Relaxed structures: RbKCl2

A uniaxial stress strained RbKCl2 along [001]. Positive strain is tensile. The atoms and the rest of the lattice relaxed, so that the only stress is the imposed one.

RbKCl2 (P4/mmm), relaxed in PBE (VASP):
{"group": "P4/mmm", "cell": {"a": 3.917, "c": 15.695}, "sites": [["Cl", "1c", 0.5, 0.5, 0], ["Cl", "1d", 0.5, 0.5, 0.5], ["Cl", "2h", 0.5, 0.5, 0.2572], ["K", "2g", 0, 0, 0.3782], ["Rb", "2g", 0, 0, 0.1282]]}

RbKCl2 (P4/mmm), -0.8% uniaxial strain along [001], relaxed in PBE (VASP):
{"group": "P4/mmm", "cell": {"a": 3.921, "c": 15.569}, "sites": [["Cl", "1c", 0.5, 0.5, 0], ["Cl", "1d", 0.5, 0.5, 0.5], ["Cl", "2h", 0.5, 0.5, 0.2572], ["K", "2g", 0, 0, 0.3781], ["Rb", "2g", 0, 0, 0.1282]]}

RbKCl2 (P4/mmm), -1.6% uniaxial strain along [001], relaxed in PBE (VASP):
{"group": "P4/mmm", "cell": {"a": 3.924, "c": 15.444}, "sites": [["Cl", "1c", 0.5, 0.5, 0], ["Cl", "1d", 0.5, 0.5, 0.5], ["Cl", "2h", 0.5, 0.5, 0.2571], ["K", "2g", 0, 0, 0.3781], ["Rb", "2g", 0, 0, 0.1282]]}

RbKCl2 (P4/mmm), -2.4% uniaxial strain along [001], relaxed in PBE (VASP):
{"group": "P4/mmm", "cell": {"a": 3.928, "c": 15.318}, "sites": [["Cl", "1c", 0.5, 0.5, 0], ["Cl", "1d", 0.5, 0.5, 0.5], ["Cl", "2h", 0.5, 0.5, 0.257], ["K", "2g", 0, 0, 0.3781], ["Rb", "2g", 0, 0, 0.1281]]}

RbKCl2 (P4/mmm), -2.4% uniaxial strain along [001], other dimensions held, relaxed in PBE (VASP):
{"group": "P4/mmm", "cell": {"a": 3.917, "c": 15.318}, "sites": [["Cl", "1c", 0.5, 0.5, 0], ["Cl", "1d", 0.5, 0.5, 0.5], ["Cl", "2h", 0.5, 0.5, 0.2571], ["K", "2g", 0, 0, 0.3781], ["Rb", "2g", 0, 0, 0.1282]]}
